Relaxed structures: TaMoCo6

One point defect at a time was put into TaMoCo6: Co vacancy (next to 8 Co and 4 Mo); Mo vacancy. The perfect cell has 32 atoms. Its lattice was held, and the atoms relaxed.

A neutral Co vacancy (next to 8 Co and 4 Mo) in TaMoCo6 (P4/mmm), 32-atom cell, spin-polarized, relaxed in PBE (VASP):
{"group": "I4/mmm", "cell": {"a": 7.218, "c": 14.444}, "sites": [["Co", "2a", 0, 0, 0], ["Co", "4c", 0, 0.5, 0], ["Co", "4d", 0, 0.5, 0.25], ["Co", "4e", 0, 0, 0.2512], ["Co", "16n", 0, 0.2488, 0.3785], ["Co", "16n", 0, 0.2496, 0.1208], ["Mo", "8h", 0.2442, 0.2442, 0.5], ["Ta", "8f", 0.25, 0.25, 0.25]]}

A neutral Mo vacancy in TaMoCo6 (P4/mmm), 32-atom cell, spin-polarized, relaxed in PBE (VASP):
{"group": "I4/mmm", "cell": {"a": 7.218, "c": 14.444}, "sites": [["Co", "8f", 0.25, 0.25, 0.25], ["Co", "8h", 0.2449, 0.2449, 0], ["Co", "16n", 0, 0.2434, 0.1187], ["Co", "16n", 0, 0.25, 0.3786], ["Mo", "2b", 0, 0, 0.5], ["Mo", "4c", 0, 0.5, 0], ["Ta", "4d", 0, 0.5, 0.25], ["Ta", "4e", 0, 0, 0.2506]]}
